Relaxed structures: CsBi

One point defect at a time was put into CsBi: Bi vacancy (site 3 of 4); Cs interstitial. The perfect cell has 32 atoms. Its lattice was held, and the atoms relaxed.

CsBi (P21/c), relaxed in PBE:
{"group": "P2_1/c", "cell": {"a": 15.797, "b": 7.865, "c": 14.774, "beta": 112.93}, "sites": [["Bi", "4e", 0.0718, 0.6291, 0.1958], ["Bi", "4e", 0.0944, 0.1323, 0.8587], ["Bi", "4e", 0.4058, 0.0688, 0.2702], ["Bi", "4e", 0.4288, 0.6967, 0.6271], ["Cs", "4e", 0.1303, 0.1118, 0.1494], ["Cs", "4e", 0.1412, 0.6453, 0.954], ["Cs", "4e", 0.345, 0.5802, 0.3152], ["Cs", "4e", 0.3931, 0.1907, 0.5328]]}

A neutral Bi vacancy (site 3 of 4) in CsBi (P21/c), 32-atom cell, spin-polarized, relaxed in PBE:
31
Lattice="0 7.8646 0 -5.8185 0 13.5804 15.7964 0 0.0728" pbc="T T T"
Cs 5.896 2.411 0.527
Cs 13.417 2.652 0.664
Bi 5.945 6.333 1.709
Bi 13.614 6.634 1.952
Cs 1.195 0.814 2.228
Cs 9.307 0.521 2.396
Bi 0.032 4.755 2.855
Bi 8.03 4.498 3.019
Bi 4.866 0.58 3.723
Bi 12.86 0.826 4.122
Cs 3.649 4.643 4.412
Cs 11.666 4.698 4.711
Bi 6.941 2.409 5.017
Bi -0.721 2.712 5.041
Cs 6.914 6.388 6.334
Cs -0.497 6.628 6.272
Cs 2.985 1.588 7.274
Cs 10.555 1.24 7.429
Bi 2.978 5.575 8.442
Bi 10.747 5.209 8.732
Cs -1.678 3.26 9.021
Cs 6.269 3.288 9.289
Bi -2.814 7.075 9.67
Bi 5.088 7.256 9.791
Bi 9.937 3.141 10.851
Cs 0.852 7.303 11.13
Cs 8.681 7.16 11.503
Bi -3.622 1.289 11.793
Bi 4.183 1.207 12.014
Cs 3.986 5.098 12.929
Cs -3.54 5.241 13.111

A neutral Cs interstitial in CsBi (P21/c), 32-atom cell, relaxed in PBE:
33
Lattice="0 7.8646 0 -5.8185 0 13.5804 15.7964 0 0.0728" pbc="T T T"
Cs 14.443 2.055 0.736
Cs 5.468 2.727 0.696
Bi 14.131 6.167 1.829
Bi 5.765 6.672 1.914
Cs 9.173 0.904 2.291
Cs 1.58 0.387 2.679
Bi 7.972 4.771 2.965
Bi 0.341 4.336 3.181
Bi 12.876 0.402 3.761
Bi 5.064 0.865 4.131
Cs 11.654 4.488 4.282
Cs 3.921 4.737 4.725
Bi -0.936 2.27 5.094
Bi 7.281 2.709 5.107
Cs -0.908 6.279 6.346
Cs 7.414 6.592 6.36
Cs 10.922 1.521 7.143
Cs 2.551 1.24 7.339
Bi 10.892 5.441 8.438
Bi 2.776 5.273 8.669
Cs 6.047 2.983 8.752
Cs -1.684 3.329 9.176
Bi -2.881 7.294 9.683
Bi 4.988 7.091 9.766
Bi 9.865 3.389 10.524
Bi 1.91 3.171 10.723
Cs 8.799 7.516 10.839
Cs 0.54 7.435 11.192
Bi 4.144 1.394 11.837
Bi -3.829 1.494 11.793
Cs 6.654 4.551 12.289
Cs -3.818 5.417 13.064
Cs 3.251 5.685 13.16
